Crystal record: Cu2Fe2Te3S (C2)

This crystal was modelled from CuGaS2 (I-42d) by replacing 75% of the S by Te in an ordered pattern, then replacing Ga by Fe.

We optimised the atoms and lattice with plane-wave PBEsol in our DFT code, keeping the symmetry. We then ran the hybrid HSE06 (VASP) on the result. For comparison we relaxed it with the machine-learned potential PET-OMat-S.

Computing times, on virtual CPUs of a shared AMD EPYC server
Method | k-points | One run
PBEsol (our DFT code) | 9×9×9 | 2.6 min on 4 CPUs
HSE06 (VASP) | 5×5×5 | not given
PET-OMat-S | n/a | under 1 s on 1 CPU
One run is the wall time to compute the 8-atom cell from scratch, at fixed geometry with those k-points, plus any analysis of its bands, orbitals and charges, which differs between methods.

The formation energy's elemental references include the S8 molecule. The density of states is a broadened average over interpolated bands, and can be 20% or more from the value at the Fermi level itself. Bulk Cu2Fe2Te3S was computed with parallel spins. At its relaxed geometry under PBEsol, the lower of two antiparallel starts ends about 85 meV per magnetic atom lower, so the moment, gap and stability given are not the ground state's.

{"space_group": "C2 (No. 5)", "abc_angstrom": [11.262, 6.064, 5.335], "angles": [90, 111.87, 90], "sites": [["Te", "4c", 0.252, 0.1103, 0.7223], ["S", "2b", 0, 0.6744, 0.5], ["Te", "2a", 0, 0.1556, 0], ["Cu", "4c", 0.3804, 0.3421, 0.1214], ["Fe", "4c", 0.0903, 0.3826, 0.4228]]}

At 0 K, PBEsol finds no imaginary vibration at the zone centre.

Property | Method and value
Formation energy (eV/atom) | PBEsol gives 0.015, PET-OMat-S gives −0.008
Spin moment per atom (μB) | PBEsol gives 0.61, HSE06 gives 0.75
Volume per atom (Å³) | PBEsol gives 21.13, PET-OMat-S gives 22.50
Bulk modulus (GPa) | PET-OMat-S gives 29
Density of states at E_F (states/eV per atom) | PBEsol gives 0.81
Highest phonon at Γ (cm⁻¹) | PBEsol gives 428, PET-OMat-S gives 375

It has no band gap in PBEsol. The hybrid HSE06 in our DFT code has no result, as it relaxes the crystal to another structure.